Relaxed structures: CoB

Films of CoB with (010) faces were cut to different thicknesses. Each has the bulk's composition, and bare surfaces. The in-plane lattice was held at the bulk's, and all atoms relaxed.

The (010) surface of CoB (Cmcm), 3.6 Å film, relaxed in PBEsol (VASP):
4
Lattice="3.0194 0 0 0 2.8128 0 0 0 14.9825" pbc="T T F"
Co 2.265 1.406 6.527
B 0.755 0 6.959
B 2.265 0 8.023
Co 0.755 1.406 8.455

The (010) surface of CoB (Cmcm), 7.1 Å film, relaxed in PBEsol (VASP):
8
Lattice="3.0194 0 0 0 2.8128 0 0 0 18.5537" pbc="T T F"
Co 2.265 1.406 6.538
B 0.755 0 6.931
B 2.265 0 8.004
Co 0.755 1.406 8.491
Co 2.265 0 10.063
B 0.755 1.406 10.55
B 2.265 1.406 11.623
Co 0.755 0 12.016

The (010) surface of CoB (Cmcm), 10.7 Å film, relaxed in PBEsol (VASP):
12
Lattice="3.0194 0 0 0 2.8128 0 0 0 22.1248" pbc="T T F"
Co 2.265 1.406 6.538
B 0.755 0 6.925
B 2.265 0 7.999
Co 0.755 1.406 8.49
Co 2.265 0 10.071
B 0.755 1.406 10.533
B 2.265 1.406 11.592
Co 0.755 0 12.054
Co 2.265 1.406 13.634
B 0.755 0 14.126
B 2.265 0 15.2
Co 0.755 1.406 15.587

The (010) surface of CoB (Cmcm), 14.3 Å film, relaxed in PBEsol (VASP):
16
Lattice="3.0194 0 0 0 2.8128 0 0 0 25.6959" pbc="T T F"
Co 2.265 1.406 6.539
B 0.755 0 6.926
B 2.265 0 8
Co 0.755 1.406 8.491
Co 2.265 0 10.073
B 0.755 1.406 10.531
B 2.265 1.406 11.587
Co 0.755 0 12.054
Co 2.265 1.406 13.642
B 0.755 0 14.109
B 2.265 0 15.165
Co 0.755 1.406 15.623
Co 2.265 0 17.205
B 0.755 1.406 17.696
B 2.265 1.406 18.77
Co 0.755 0 19.157
